Relaxed structures: SiO2

Biaxial strain was applied to SiO2 in the (001) plane. Positive strain is tensile. The atoms and the rest of the lattice relaxed, so that the only stress is the imposed one.

SiO2 (I-42d), relaxed in PBE+D3(BJ) (SIESTA):
{"group": "I-42d", "cell": {"a": 4.68, "c": 7.403}, "sites": [["O", "8d", 0.1467, 0.25, 0.125], ["Si", "4a", 0, 0, 0]]}

SiO2 (I-42d), +0.75% biaxial strain in the (001) plane, relaxed in r2SCAN (VASP):
{"group": "I-42d", "cell": {"a": 5.002, "c": 7.306}, "sites": [["O", "8d", 0.09, 0.25, 0.125], ["Si", "4a", 0, 0, 0]]}

SiO2 (I-42d), +0.75% biaxial strain in the (001) plane, relaxed in PBEsol (Quantum ESPRESSO):
{"group": "I-42d", "cell": {"a": 5.016, "c": 7.32}, "sites": [["O", "8d", 0.0929, 0.25, 0.125], ["Si", "4a", 0, 0, 0]]}

SiO2 (I-42d), +0.75% biaxial strain in the (001) plane, relaxed in PBE+D3(BJ) (SIESTA):
{"group": "I-42d", "cell": {"a": 4.715, "c": 7.359}, "sites": [["O", "8d", 0.1439, 0.25, 0.125], ["Si", "4a", 0, 0, 0]]}

SiO2 (I-42d), +1.5% biaxial strain in the (001) plane, relaxed in r2SCAN (VASP):
{"group": "I-42d", "cell": {"a": 5.039, "c": 7.289}, "sites": [["O", "8d", 0.0848, 0.25, 0.125], ["Si", "4a", 0, 0, 0]]}

SiO2 (I-42d), +1.5% biaxial strain in the (001) plane, relaxed in PBEsol (Quantum ESPRESSO):
{"group": "I-42d", "cell": {"a": 5.053, "c": 7.303}, "sites": [["O", "8d", 0.0878, 0.25, 0.125], ["Si", "4a", 0, 0, 0]]}

SiO2 (I-42d), +1.5% biaxial strain in the (001) plane, relaxed in PBE+D3(BJ) (SIESTA):
{"group": "I-42d", "cell": {"a": 4.751, "c": 7.323}, "sites": [["O", "8d", 0.141, 0.25, 0.125], ["Si", "4a", 0, 0, 0]]}

SiO2 (I-42d), +2.25% biaxial strain in the (001) plane, relaxed in r2SCAN (VASP):
{"group": "I-42d", "cell": {"a": 5.076, "c": 7.267}, "sites": [["O", "8d", 0.0796, 0.25, 0.125], ["Si", "4a", 0, 0, 0]]}

SiO2 (I-42d), +2.25% biaxial strain in the (001) plane, relaxed in PBEsol (Quantum ESPRESSO):
{"group": "I-42d", "cell": {"a": 5.09, "c": 7.285}, "sites": [["O", "8d", 0.0825, 0.25, 0.125], ["Si", "4a", 0, 0, 0]]}

SiO2 (I-42d), +2.25% biaxial strain in the (001) plane, relaxed in PBE+D3(BJ) (SIESTA):
{"group": "I-42d", "cell": {"a": 4.786, "c": 7.294}, "sites": [["O", "8d", 0.138, 0.25, 0.125], ["Si", "4a", 0, 0, 0]]}

SiO2 (I-42d), +2.25% biaxial strain in the (001) plane, other dimensions held, relaxed in r2SCAN (VASP):
{"group": "I-42d", "cell": {"a": 5.076, "c": 7.324}, "sites": [["O", "8d", 0.0767, 0.25, 0.125], ["Si", "4a", 0, 0, 0]]}

SiO2 (I-42d), +2.25% biaxial strain in the (001) plane, other dimensions held, relaxed in PBEsol (Quantum ESPRESSO):
{"group": "I-42d", "cell": {"a": 5.09, "c": 7.339}, "sites": [["O", "8d", 0.0798, 0.25, 0.125], ["Si", "4a", 0, 0, 0]]}

SiO2 (I-42d), +2.25% biaxial strain in the (001) plane, other dimensions held, relaxed in PBE+D3(BJ) (SIESTA):
{"group": "I-42d", "cell": {"a": 4.786, "c": 7.401}, "sites": [["O", "8d", 0.1345, 0.25, 0.125], ["Si", "4a", 0, 0, 0]]}
